Relaxed structures: GeSSe

One point defect at a time was put into GeSSe: Ge-on-S antisite; Se-on-S antisite; Li interstitial. The perfect cell has 36 atoms. Its lattice was held, and the atoms relaxed.

A neutral Ge-on-S antisite in GeSSe (C2), 36-atom cell, relaxed in PBEsol (GPAW):
36
Lattice="-2.7881 8.6605 -4.6701 2.7881 8.6605 4.6701 5.5761 0 -9.3401" pbc="T T T"
Se 4.157 11.51 -11.582
Ge 3.469 8.031 -9.742
S 4.175 3.036 -9.311
S 4.219 14.494 -9.265
Ge 2.851 4.481 -8.239
Ge 2.745 10.012 -8.23
Se 4.251 6.257 -7.363
Se 4.217 11.569 -7.097
Se 4.333 0.228 -7.042
Se 6.932 8.682 -6.927
Se 1.267 8.936 -6.647
Ge 2.797 1.595 -5.756
Ge 2.795 7.389 -5.791
Ge 2.783 12.949 -5.835
S 1.539 5.848 -4.761
S 4.146 14.371 -4.708
S -1.395 8.472 -4.597
S 4.32 8.594 -4.613
S 1.407 11.635 -4.642
S 4.116 2.867 -4.514
Ge 0.143 7.159 -3.584
Ge 5.673 7.216 -3.455
Ge 0.01 12.932 -3.457
Se 1.515 8.675 -2.452
Se 1.47 2.826 -2.374
Se -1.337 5.673 -2.448
Se 1.461 14.464 -2.366
Se 4.194 11.736 -2.315
Se 4.164 5.892 -2.22
Ge 0.066 4.265 -1.145
Ge -0.166 9.75 -1.103
Ge 0.005 15.832 -1.119
S 4.221 8.791 -0.072
S 1.442 5.617 -0.009
S 1.264 11.23 -0.047
Ge 2.774 10.064 1.102

A neutral Se-on-S antisite in GeSSe (C2), 36-atom cell, relaxed in PBEsol (GPAW):
36
Lattice="-2.7881 8.6605 -4.6701 2.7881 8.6605 4.6701 5.5761 0 -9.3401" pbc="T T T"
Se 4.138 5.771 -11.675
Se 1.448 8.665 -11.682
Se 4.145 11.547 -11.676
S 4.182 2.99 -9.34
Se 4.182 8.637 -9.34
S 4.182 14.54 -9.34
Ge 2.781 4.324 -8.199
Ge 2.74 10.105 -8.165
Se 4.226 5.771 -7.005
Se 1.29 8.672 -6.955
Se 6.916 8.665 -6.998
Se 4.219 11.547 -7.004
Ge 2.779 1.444 -5.82
Ge 2.772 7.217 -5.817
Ge 2.787 13.012 -5.82
S 4.155 2.787 -4.661
S 1.394 5.867 -4.67
S 4.186 8.554 -4.695
S 1.394 11.677 -4.67
S 4.189 14.339 -4.67
S -1.397 8.554 -4.646
Ge 0.016 7.217 -3.523
Ge 5.573 7.222 -3.534
Ge 0.001 13.012 -3.521
Se 1.498 8.672 -2.385
Se 1.464 2.882 -2.325
Se 4.117 5.789 -2.338
Se 4.112 11.542 -2.345
Se 1.459 14.449 -2.332
Ge 0.048 10.105 -1.176
Ge 0.007 4.324 -1.141
Ge 0.003 15.883 -1.136
S 1.387 5.679 0
S 4.182 8.763 0
S 1.421 11.448 -0.009
Ge 2.797 10.105 1.15

A neutral Li interstitial in GeSSe (C2), 36-atom cell, relaxed in PBEsol (GPAW):
37
Lattice="-2.7881 8.6605 -4.6701 2.7881 8.6605 4.6701 5.5761 0 -9.3401" pbc="T T T"
Se 1.422 8.693 -11.667
Se 4.052 5.797 -11.576
Se 4.058 11.581 -11.632
S 4.171 8.769 -9.369
S 4.179 2.979 -9.281
S 4.141 14.571 -9.315
Ge 2.802 10.116 -8.203
Ge 2.771 4.323 -8.144
Se 1.313 8.552 -7.12
Se 4.255 5.791 -7.006
Se 4.29 11.553 -7.041
Se 6.83 8.776 -6.909
Ge 2.803 13.003 -5.861
Ge 2.745 1.456 -5.792
Ge 2.776 7.191 -5.796
Li -0.02 10.118 -5.561
S 1.347 5.882 -4.663
S 4.136 8.565 -4.656
S 4.182 14.313 -4.66
S 4.145 2.785 -4.633
S -1.515 8.521 -4.482
S 1.46 11.745 -4.514
Ge 5.526 7.231 -3.482
Ge 0 7.191 -3.426
Ge -0.033 13.065 -3.424
Se 1.424 3.034 -2.459
Se 1.481 8.757 -2.422
Se 4.056 5.814 -2.265
Se 4.064 11.587 -2.261
Se 1.473 14.552 -2.332
Ge -0.019 10.121 -1.164
Ge -0.049 4.352 -1.086
Ge -0.068 15.915 -1.145
S 1.377 5.694 0.019
S 1.37 11.459 -0.006
S 4.157 8.774 0.051
Ge 2.741 10.115 1.159
